Relaxed structures: BaCu2O3

In BaCu2O3, every Ba atom was replaced by Ca or Pb. Each began in the structure of BaCu2O3, and the atoms and the lattice relaxed within its symmetry.

BaCu2O3 (Cmmm), relaxed in r2SCAN-L (VASP):
{"group": "Cmmm", "cell": {"a": 4.006, "b": 11.604, "c": 3.881}, "sites": [["Ba", "2a", 0, 0, 0], ["Cu", "4j", 0, 0.336, 0.5], ["O", "2c", 0, 0.5, 0.5], ["O", "4j", 0, 0.1737, 0.5]]}

BaCu2O3 (Cmmm), relaxed in HSE12 (our DFT code):
{"group": "Cmmm", "cell": {"a": 4.007, "b": 11.49, "c": 3.878}, "sites": [["Ba", "2a", 0, 0, 0], ["Cu", "4j", 0, 0.336, 0.5], ["O", "2c", 0, 0.5, 0.5], ["O", "4j", 0, 0.174, 0.5]]}

CaCu2O3 (Cmmm), relaxed in r2SCAN-L (VASP):
{"group": "Cmmm", "cell": {"a": 3.898, "b": 11.391, "c": 3.228}, "sites": [["Ca", "2a", 0, 0, 0], ["Cu", "4j", 0, 0.3335, 0.5], ["O", "2c", 0, 0.5, 0.5], ["O", "4j", 0, 0.1645, 0.5]]}

CaCu2O3 (Cmmm), relaxed in HSE12 (our DFT code):
{"group": "Cmmm", "cell": {"a": 3.888, "b": 11.289, "c": 3.255}, "sites": [["Ca", "2a", 0, 0, 0], ["Cu", "4j", 0, 0.3335, 0.5], ["O", "2c", 0, 0.5, 0.5], ["O", "4j", 0, 0.1649, 0.5]]}

CaCu2O3 (Cmmm), relaxed in LDA (SIESTA):
{"group": "Cmmm", "cell": {"a": 3.84, "b": 11.229, "c": 3.148}, "sites": [["Ca", "2a", 0, 0, 0], ["Cu", "4j", 0, 0.3334, 0.5], ["O", "2c", 0, 0.5, 0.5], ["O", "4j", 0, 0.164, 0.5]]}

PbCu2O3 (Cmmm), unstable to distortion according to a learned potential, relaxed in r2SCAN-L (VASP):
{"group": "Cmmm", "cell": {"a": 3.936, "b": 11.66, "c": 3.619}, "sites": [["Cu", "4j", 0, 0.3358, 0.5], ["O", "2c", 0, 0.5, 0.5], ["O", "4j", 0, 0.1725, 0.5], ["Pb", "2a", 0, 0, 0]]}

PbCu2O3 (Cmmm), unstable to distortion according to a learned potential, relaxed in HSE06 (our DFT code):
{"group": "Cmmm", "cell": {"a": 3.935, "b": 11.561, "c": 3.626}, "sites": [["Cu", "4j", 0, 0.3356, 0.5], ["O", "2c", 0, 0.5, 0.5], ["O", "4j", 0, 0.1722, 0.5], ["Pb", "2a", 0, 0, 0]]}

PbCu2O3 (Cmmm), unstable to distortion according to a learned potential, relaxed in HSE12 (our DFT code):
{"group": "Cmmm", "cell": {"a": 3.932, "b": 11.527, "c": 3.614}, "sites": [["Cu", "4j", 0, 0.3355, 0.5], ["O", "2c", 0, 0.5, 0.5], ["O", "4j", 0, 0.1722, 0.5], ["Pb", "2a", 0, 0, 0]]}

PbCu2O3 (Cmmm), held on the lattice of BaCu2O3, relaxed in r2SCAN (our DFT code) (doubtful: a control may not isolate what it is meant to, or may not be quite as described):
{"group": "Cmmm", "cell": {"a": 3.998, "b": 11.505, "c": 3.897}, "sites": [["Cu", "4j", 0, 0.3362, 0.5], ["O", "2c", 0, 0.5, 0.5], ["O", "4j", 0, 0.1717, 0.5], ["Pb", "2a", 0, 0, 0]]}

PbCu2O3 (Cmmm), held on the lattice of BaCu2O3, relaxed in PBEsol (our DFT code) (doubtful: a control may not isolate what it is meant to, or may not be quite as described):
{"group": "Cmmm", "cell": {"a": 3.981, "b": 11.45, "c": 3.855}, "sites": [["Cu", "4j", 0, 0.3364, 0.5], ["O", "2c", 0, 0.5, 0.5], ["O", "4j", 0, 0.1719, 0.5], ["Pb", "2a", 0, 0, 0]]}

PbCu2O3 (Cmmm), held on the lattice of BaCu2O3, relaxed in r2SCAN-L (VASP) (doubtful: a control may not isolate what it is meant to, or may not be quite as described):
{"group": "Cmmm", "cell": {"a": 4.02, "b": 11.577, "c": 3.879}, "sites": [["Cu", "4j", 0, 0.336, 0.5], ["O", "2c", 0, 0.5, 0.5], ["O", "4j", 0, 0.1715, 0.5], ["Pb", "2a", 0, 0, 0]]}

PbCu2O3 (Cmmm), held on the lattice of BaCu2O3, relaxed in HSE06 (our DFT code) (doubtful: a control may not isolate what it is meant to, or may not be quite as described):
{"group": "Cmmm", "cell": {"a": 4.04, "b": 11.444, "c": 3.89}, "sites": [["Cu", "4j", 0, 0.3358, 0.5], ["O", "2c", 0, 0.5, 0.5], ["O", "4j", 0, 0.1712, 0.5], ["Pb", "2a", 0, 0, 0]]}

PbCu2O3 (Cmmm), held on the lattice of BaCu2O3, relaxed in HSE12 (our DFT code) (doubtful: a control may not isolate what it is meant to, or may not be quite as described):
{"group": "Cmmm", "cell": {"a": 4.034, "b": 11.415, "c": 3.879}, "sites": [["Cu", "4j", 0, 0.3358, 0.5], ["O", "2c", 0, 0.5, 0.5], ["O", "4j", 0, 0.1712, 0.5], ["Pb", "2a", 0, 0, 0]]}

PbCu2O3 (Cmmm), held on the lattice of BaCu2O3, relaxed in LDA (SIESTA):
{"group": "Cmmm", "cell": {"a": 3.942, "b": 11.434, "c": 3.807}, "sites": [["Cu", "4j", 0, 0.3362, 0.5], ["O", "2c", 0, 0.5, 0.5], ["O", "4j", 0, 0.1711, 0.5], ["Pb", "2a", 0, 0, 0]]}
